Monoclinic YGaAl2N4 from first principles

YGaAl2N4 was derived from YScAl2N4 (C2/m; itself made from ScN by substitution) by replacing Sc by Ga.

How was it computed?
VASP relaxed the cell in PBEsol, with PBE PAW potentials (N, Al, Ga_d, Y_sv), a 520 eV cutoff, Gaussian smearing of 0.02 eV. A copy was also relaxed with the machine-learned potential PET-OMAD-S.

Computing times, on virtual CPUs of a shared Intel Xeon server
Method | k-points | One run
PBEsol (VASP) | 9×9×5 | 2.5 min on 1 CPU
PET-OMAD-S | n/a | under 1 s on 1 CPU
One run is the wall time to compute the 8-atom cell from scratch, at fixed geometry with those k-points, plus any analysis of its bands, orbitals and charges, which differs between methods.

Where are the atoms?
The crystal is monoclinic (C2/m). Its primitive cell in extended XYZ format, in Å:
8
Lattice="5.0889 -1.5309 0.0093 5.0889 1.5309 0.0093 -0.9162 0 5.2143" pbc="T T T"
N 1.111 0 1.904
N 8.15 0 3.329
N 5.628 0 4.683
N 3.634 0 0.55
Al 7.36 0 1.267
Al 1.901 0 3.966
Ga 0 0 0
Y 4.631 0 2.616

Y has 6 N at 2.29 to 2.30 Å; Al has 6 N at 1.98 to 2.21 Å; Ga has 6 N at 2.18 to 2.20 Å.

What does the calculation predict?
Band gap (eV): PBEsol gives 1.78
Formation energy (eV/atom): PBEsol gives −1.072, PET-OMAD-S gives −1.069
Volume per atom (Å³): PBEsol gives 10.16, PET-OMAD-S gives 10.12
Mean static permittivity: PBEsol gives 65.4
Bulk modulus (GPa): PBEsol gives 206, PET-OMAD-S gives 197
Harmonic-mean electron mass (m_e): PBEsol gives 0.438
Harmonic-mean hole mass (m_e): PBEsol gives 0.44

In PBEsol the gap is indirect; the valence edge is mainly N p; the conduction edge is mainly Y d. Local-orbital LDA in the program SIESTA disagrees on the formation energy, giving −1.480 eV/atom.

What is known of its stability?
At 0 K, PBEsol finds no imaginary vibration at the zone centre.